SrYAgS2Se (Cmcm)

SrYAgS2Se was modelled from BaYAgS2Se (Cmcm) by replacing Ba by Sr.

The geometry is from HSE06 (our DFT code, 420 eV cutoff) under symmetry constraints. Values from r2SCAN (our DFT code) and r2SCAN+rVV10+SOC (our DFT code) follow a separate relaxation.

Computing times, on virtual CPUs of a shared AMD EPYC server
Method | k-points | One run
HSE06 (our DFT code) | 4×4×2 | 75 s on 2 CPUs
r2SCAN (our DFT code) | 7×7×3 | 2 min on 1 CPU
r2SCAN+rVV10+SOC (our DFT code) | 7×7×3 | 2.8 min on 4 CPUs
LMBJ (VASP) | 7×7×3 | not given
CAM-B3LYP (our DFT code) | 4×4×2 | 2.9 min on 2 CPUs
One run is the wall time to compute the 12-atom cell from scratch, at fixed geometry with those k-points, plus any analysis of its bands, orbitals and charges, which differs between methods. Semilocal runs correct the energies, forces and stresses of HSE06 (our DFT code) and CAM-B3LYP (our DFT code) for a coarse k-mesh, and a single run's time leaves them out.

A machine-learned potential finds that this structure, once disturbed, distorts and gains at least 9 meV per atom. The formation energy's elemental references include the S8 molecule. The HSE06 k-mesh is coarse, which can put its gap about 0.05 eV off.

{"space_group": "Cmcm (No. 63)", "abc_angstrom": [4.054, 13.597, 10.642], "angles": [90, 90, 90], "sites": [["S", "8f", 0, 0.6319, 0.0613], ["Se", "4c", 0, 0.0975, 0.75], ["Y", "4a", 0, 0, 0], ["Ag", "4c", 0, 0.5233, 0.25], ["Sr", "4c", 0, 0.2337, 0.25]]}

Sr has 4 S at 3.17 and 2 Se at 3.06 Å.

At 0 K, HSE06 finds no imaginary vibration at the zone centre, though PBEsol in our DFT code finds it unstable against strain.

Property | HSE06 | r2SCAN | r2SCAN+rVV10+SOC
Band gap (eV) | 2.44 | 1.95 | 1.86
Formation energy (eV/atom) | −1.745 | −1.816 | −1.853
Volume per atom (Å³) | 24.44 | 24.39 | 23.91
Harmonic-mean electron mass (m_e) | n/a | 0.818 | 0.822
Harmonic-mean hole mass (m_e) | n/a | 0.60 | 0.57
Highest TO phonon at Γ (cm⁻¹) | 277 | 277 | n/a

In HSE06 the gap is indirect. CAM-B3LYP typically makes a semiconductor's gap 2.5 eV too wide. The hybrid CAM-B3LYP in our DFT code disagrees on the band gap, giving 5.24 eV.